Computed properties of MgSc3Mn2 (P4/mmm)

This crystal was modelled from MgSc3Ru2 (P4/mmm) by replacing Ru by Mn.

How was it computed?
Structure relaxed by PBEsol in a DFT program. Relaxed separately: the hybrid HSE06 and the machine-learned potential PET-OMat-S.

Computing times, on virtual CPUs of a shared AMD EPYC server
Method | k-points | One run
PBEsol | 11×11×4 | 44 s on 1 CPU
r2SCAN | 11×11×4 | 58 s on 1 CPU
HSE06 | 9×9×3 | 47 s on 8 CPUs
PET-OMat-S | n/a | under 1 s on 1 CPU
PBEsol+DMFT (w2dynamics) | 14×14×4 | not given
One run is the wall time to compute the 6-atom cell from scratch, at fixed geometry with those k-points, plus any analysis of its bands, orbitals and charges, which differs between methods. DMFT's k-points and times are for primitive cells, which can have fewer atoms, and one run covers its bands and all the iterations of its loop.

A machine-learned potential finds that this structure, once disturbed, distorts and gains at least 12 meV per atom. The formation energy's elemental references include antiferromagnetic fcc Mn. HSE06 tends to make a metal's bands too wide and its moments too large, so a GGA is often nearer to measurement. The density of states is a broadened average over interpolated bands, and can be 20% or more from the value at the Fermi level itself. Bulk MgSc3Mn2 was computed with parallel spins. At its relaxed geometry under PBEsol, the lower of two antiparallel starts ends within 15 meV per magnetic atom, so the true order is left open.

Where are the atoms?
The crystal is tetragonal (P4/mmm). Its primitive cell in extended XYZ format, in Å:
6
Lattice="3.1582 0 0 0 3.1582 0 0 0 10.9117" pbc="T T T"
Mg 1.579 1.579 5.456
Sc 0 0 0
Sc 0 0 3.115
Sc 0 0 7.797
Mn 1.579 1.579 1.579
Mn 1.579 1.579 9.333

What does the calculation predict?
Formation energy (eV/atom): PBEsol gives 0.045, PET-OMat-S gives 0.002
Spin moment per atom (μB): PBEsol gives 0.50, HSE06 gives 1.21
Volume per atom (Å³): PBEsol gives 18.14, PET-OMat-S gives 19.25
Bulk modulus (GPa): PBEsol gives 70, PET-OMat-S gives 48
Density of states at E_F (states/eV per atom): PBEsol gives 1.24, HSE06 gives 0.66
Shear modulus (GPa): PBEsol gives 36, PET-OMat-S gives 26

It has no band gap in PBEsol, and the states at the Fermi level are mainly Mn d and Sc d. It has none in HSE06 either. Dynamical mean-field theory (PBEsol+DMFT in w2dynamics; U = 6 eV and J = 0.76 eV on Mn d) describes the paramagnet at 600 K. Such results depend on U and J. The paramagnet is a metal whose quasiparticles are damped, so its mass enhancement is rough. It has a mass enhancement of 2.8 and unscreened d moments of up to 1.9 μB.

What is known of its stability?
At 0 K, PBEsol finds no imaginary vibration at the zone centre, though PET-OMat-S finds it unstable, with imaginary vibration in a supercell of 24 atoms (down to 90i cm⁻¹). In PBEsol it is unstable against its elements.